Relaxed structures: MgGeN2

In MgGeN2, every Ge atom was replaced by Si or Sn. Each began in the structure of MgGeN2, and the atoms and the lattice relaxed within its symmetry.

MgSnN2 (P-6m2), held on the lattice of MgGeN2, relaxed in PBE (VASP):
{"group": "P-6m2", "cell": {"a": 3.539, "c": 4.182}, "sites": [["Mg", "1a", 0, 0, 0], ["N", "1b", 0, 0, 0.5], ["N", "1e", "2/3", "1/3", 0], ["Sn", "1f", "2/3", "1/3", 0.5]]}
